Computed properties of InGa2AlSb4 (P1)

This crystal was built from InGa2AlSb4 (Cm; itself made from GaSb by substitution) by rearranging the Al and In atoms into a pattern of space group P1.

Method
PBE: plane-wave DFT (VASP), gave the structure
PET-OMat-S: machine-learned potential, relaxed for itself
LAK: meta-GGA DFT (VASP), at the PBE geometry

Computing times, on virtual CPUs of a shared server
Method | k-points | One run
PBE (VASP) | 3×3×3 | 6 min on 2 CPUs
LAK (VASP) | 3×3×3 | 6.6 min on 8 CPUs
HSEsol (VASP) | 2×2×2 | 5.6 min on 16 CPUs
PET-OMat-S | n/a | under 1 s on 1 CPU
One run is the wall time to compute the 16-atom cell from scratch, at fixed geometry with those k-points, plus any analysis of its bands, orbitals and charges, which differs between methods.

Properties
Method | Band gap (eV) | Formation energy (eV/atom) | Volume per atom (Å³) | Bulk modulus (GPa)
PBE | 0.00 | −0.137 | 31.65 | n/a
PET-OMat-S | n/a | −0.126 | 31.61 | 44
LAK | 0.56 | n/a | n/a | n/a

It has no band gap in PBE.

Stability
At 0 K, PET-OMat-S finds no imaginary vibration at the zone centre.

Structure
The crystal is triclinic (P1). Its primitive cell in POSCAR format:
InGa2AlSb4
1.0
7.4101 2.2444 -0.008
0.0065 8.9561 -0.001
-1.3582 -4.4798 7.6351
Al In Ga Sb
2 2 4 8
Direct
0.499 0.2475 0.747
0 0.003 0.0025
0.4981 0.7511 0.7492
0.0038 0.4977 0.0017
0.9958 0.0011 0.4979
0.9997 0.4968 0.4958
0.4992 0.7537 0.2538
0.5032 0.249 0.2522
0.8703 0.1756 0.8042
0.8878 0.6908 0.8078
0.8699 0.695 0.3234
0.8725 0.1874 0.3125
0.3714 0.9454 0.0746
0.3941 0.4345 0.0668
0.3645 0.945 0.5555
0.3707 0.4264 0.5549